Relaxed structures: Al2O3

A uniaxial stress strained Al2O3 along [010]. Positive strain is tensile. The atoms and the rest of the lattice relaxed, so that the only stress is the imposed one.

Al2O3 (C2/m), -0.5% uniaxial strain along [010], relaxed in PBE:
{"group": "C2/m", "cell": {"a": 11.962, "b": 2.926, "c": 5.67, "beta": 103.99}, "sites": [["Al", "4i", 0.0902, 0, 0.7956], ["Al", "4i", 0.1578, 0.5, 0.317], ["O", "4i", 0.0048, 0.5, 0.7423], ["O", "4i", 0.1603, 0, 0.1087], ["O", "4i", 0.1737, 0, 0.5675]]}

Al2O3 (C2/m), +0.5% uniaxial strain along [010], relaxed in PBE:
{"group": "C2/m", "cell": {"a": 11.908, "b": 2.956, "c": 5.673, "beta": 104.07}, "sites": [["Al", "4i", 0.09, 0, 0.7957], ["Al", "4i", 0.1578, 0.5, 0.3167], ["O", "4i", 0.0053, 0.5, 0.7426], ["O", "4i", 0.1599, 0, 0.1093], ["O", "4i", 0.1736, 0, 0.5676]]}

Al2O3 (C2/m), +1% uniaxial strain along [010], relaxed in PBE:
{"group": "C2/m", "cell": {"a": 11.881, "b": 2.97, "c": 5.674, "beta": 104.11}, "sites": [["Al", "4i", 0.0898, 0, 0.7958], ["Al", "4i", 0.1579, 0.5, 0.3165], ["O", "4i", 0.0055, 0.5, 0.7428], ["O", "4i", 0.1597, 0, 0.1096], ["O", "4i", 0.1736, 0, 0.5677]]}

Al2O3 (C2/m), +1% uniaxial strain along [010], other dimensions held, relaxed in PBE:
{"group": "C2/m", "cell": {"a": 11.935, "b": 2.97, "c": 5.671, "beta": 104.02}, "sites": [["Al", "4i", 0.0894, 0, 0.7954], ["Al", "4i", 0.1579, 0.5, 0.3165], ["O", "4i", 0.0053, 0.5, 0.7423], ["O", "4i", 0.1592, 0, 0.1092], ["O", "4i", 0.1738, 0, 0.5683]]}
